Relaxed structures: MoCr5

Superlattices of MoCr5 and WCr5 were built with (100) interfaces. Each has n planes of Mo and then n of W, and n was varied. Indices refer to the conventional cell of the ordered crystal (Cmmm). On the cubic axes of the simpler crystal in which Cr and Mo aren't told apart, (100) is of the type {110}. Each stands free: its atoms and lattice relaxed, so the two kinds of layer share one in-plane lattice. The two pure crystals are given unstrained, in the same structure.

MoCr5 (Cmmm), relaxed in PBEsol (VASP):
{"group": "Cmmm", "cell": {"a": 4.073, "b": 12.168, "c": 2.881}, "sites": [["Cr", "2c", 0, 0.5, 0.5], ["Cr", "4i", 0, 0.3304, 0], ["Cr", "4j", 0, 0.1718, 0.5], ["Mo", "2a", 0, 0, 0]]}

MoWCr10 (Pmmm), 1 + 1 superlattice, relaxed in PBEsol (VASP):
{"group": "Pmmm", "cell": {"a": 2.883, "b": 4.082, "c": 12.173}, "sites": [["Cr", "1d", 0.5, 0, 0.5], ["Cr", "1f", 0.5, 0.5, 0], ["Cr", "2q", 0, 0, 0.3309], ["Cr", "2r", 0, 0.5, 0.1697], ["Cr", "2s", 0.5, 0, 0.1727], ["Cr", "2t", 0.5, 0.5, 0.3284], ["Mo", "1g", 0, 0.5, 0.5], ["W", "1a", 0, 0, 0]]}

MoWCr10 (Pmma), 2 + 2 superlattice, relaxed in PBEsol (VASP):
{"group": "Pmma", "cell": {"a": 12.175, "b": 2.883, "c": 8.162}, "sites": [["Cr", "2f", 0.25, 0.5, 0.3764], ["Cr", "2f", 0.25, 0.5, 0.8737], ["Cr", "4i", 0.0803, 0, 0.375], ["Cr", "4i", 0.0808, 0, 0.875], ["Cr", "4j", 0.0775, 0.5, 0.125], ["Cr", "4j", 0.0782, 0.5, 0.625], ["Mo", "2e", 0.25, 0, 0.6248], ["W", "2e", 0.25, 0, 0.1252]]}

WCr5 (Cmmm), relaxed in PBEsol (VASP):
{"group": "Cmmm", "cell": {"a": 4.089, "b": 12.172, "c": 2.889}, "sites": [["Cr", "2c", 0, 0.5, 0.5], ["Cr", "4i", 0, 0.3307, 0], ["Cr", "4j", 0, 0.1724, 0.5], ["W", "2a", 0, 0, 0]]}
